Relaxed structures: PtNi6Au

Biaxial strain was applied to PtNi6Au in the (001) plane. Positive strain is tensile. The atoms and the rest of the lattice relaxed, so that the only stress is the imposed one.

PtNi6Au (P4/mmm), -0.75% biaxial strain in the (001) plane, spin-polarized, relaxed in PBEsol (VASP):
{"group": "P4/mmm", "cell": {"a": 3.593, "c": 7.299}, "sites": [["Au", "1d", 0.5, 0.5, 0.5], ["Ni", "1a", 0, 0, 0], ["Ni", "1b", 0, 0, 0.5], ["Ni", "4i", 0, 0.5, 0.2446], ["Pt", "1c", 0.5, 0.5, 0]]}

PtNi6Au (P4/mmm), -1.5% biaxial strain in the (001) plane, spin-polarized, relaxed in PBEsol (VASP):
{"group": "P4/mmm", "cell": {"a": 3.566, "c": 7.364}, "sites": [["Au", "1d", 0.5, 0.5, 0.5], ["Ni", "1a", 0, 0, 0], ["Ni", "1b", 0, 0, 0.5], ["Ni", "4i", 0, 0.5, 0.2447], ["Pt", "1c", 0.5, 0.5, 0]]}

PtNi6Au (P4/mmm), -2.25% biaxial strain in the (001) plane, spin-polarized, relaxed in PBEsol (VASP):
{"group": "P4/mmm", "cell": {"a": 3.539, "c": 7.429}, "sites": [["Au", "1d", 0.5, 0.5, 0.5], ["Ni", "1a", 0, 0, 0], ["Ni", "1b", 0, 0, 0.5], ["Ni", "4i", 0, 0.5, 0.2448], ["Pt", "1c", 0.5, 0.5, 0]]}

PtNi6Au (P4/mmm), -2.25% biaxial strain in the (001) plane, other dimensions held, spin-polarized, relaxed in PBEsol (VASP):
{"group": "P4/mmm", "cell": {"a": 3.539, "c": 7.233}, "sites": [["Au", "1d", 0.5, 0.5, 0.5], ["Ni", "1a", 0, 0, 0], ["Ni", "1b", 0, 0, 0.5], ["Ni", "4i", 0, 0.5, 0.2453], ["Pt", "1c", 0.5, 0.5, 0]]}
